Relaxed structures: Ca2N

The outermost plane of Ca on both faces of a (11-20) film of Ca2N was replaced by Mg, Sr or Ba. The film has 15 atoms in its cell. They relaxed, at the in-plane lattice that an earlier step gave it.

A (11-20) film of Ca2N, about 9 Å thick, relaxed in PBE (Quantum ESPRESSO):
15
Lattice="6.7495 0 0 -1.9297 5.9455 0 0 0 20.2178" pbc="T T F"
Ca 0.736 1.602 6.543
Ca 4.084 4.344 6.543
N -0.965 2.973 6.789
N 0 0 8.202
Ca 4.874 1.563 8.319
Ca -0.054 4.383 8.319
Ca 0.836 1.416 10.109
N -0.965 2.973 10.109
Ca 3.983 4.529 10.109
Ca 4.874 1.563 11.899
Ca -0.054 4.383 11.899
N 0 0 12.016
N -0.965 2.973 13.429
Ca 0.736 1.602 13.675
Ca 4.084 4.344 13.675

A (11-20) film of Ca2N, about 9 Å thick, with Mg for the outermost Ca, relaxed in PBE (Quantum ESPRESSO):
15
Lattice="6.7495 0 0 -1.9297 5.9455 0 0 0 20.1432" pbc="T T F"
Mg 0.49 1.587 6.811
N -0.965 2.973 6.832
Mg 4.33 4.358 6.811
N 0 0 8.141
Ca 4.774 1.562 8.273
Ca 0.046 4.384 8.273
Ca 0.816 1.424 10.072
N -0.965 2.973 10.072
Ca 4.004 4.522 10.072
Ca 4.774 1.562 11.87
Ca 0.046 4.384 11.87
N 0 0 12.002
Mg 0.49 1.587 13.332
N -0.965 2.973 13.311
Mg 4.33 4.358 13.332

A (11-20) film of Ca2N, about 9 Å thick, with Sr for the outermost Ca, relaxed in PBE (Quantum ESPRESSO):
15
Lattice="6.7495 0 0 -1.9297 5.9455 0 0 0 20.1432" pbc="T T F"
Sr 0.844 1.572 6.312
Sr 3.976 4.374 6.312
N -0.965 2.973 6.711
N 0 0 8.202
Ca 4.914 1.572 8.278
Ca -0.094 4.373 8.278
Ca 0.84 1.406 10.072
N -0.965 2.973 10.072
Ca 3.98 4.54 10.072
N 0 0 11.941
Ca 4.914 1.572 11.865
Ca -0.094 4.373 11.865
N -0.965 2.973 13.432
Sr 0.844 1.572 13.832
Sr 3.976 4.374 13.832

A (11-20) film of Ca2N, about 9 Å thick, with Ba for the outermost Ca, relaxed in PBE (Quantum ESPRESSO):
15
Lattice="6.7495 0 0 -1.9297 5.9455 0 0 0 20.1432" pbc="T T F"
Ba 0.897 1.553 6.138
Ba 3.923 4.393 6.138
N -0.965 2.973 6.682
N 0 0 8.21
Ca 4.924 1.571 8.303
Ca -0.104 4.375 8.303
Ca 0.869 1.406 10.072
N -0.965 2.973 10.072
Ca 3.951 4.539 10.072
Ca 4.924 1.571 11.84
Ca -0.104 4.375 11.84
N 0 0 11.933
N -0.965 2.973 13.461
Ba 0.897 1.553 14.006
Ba 3.923 4.393 14.006
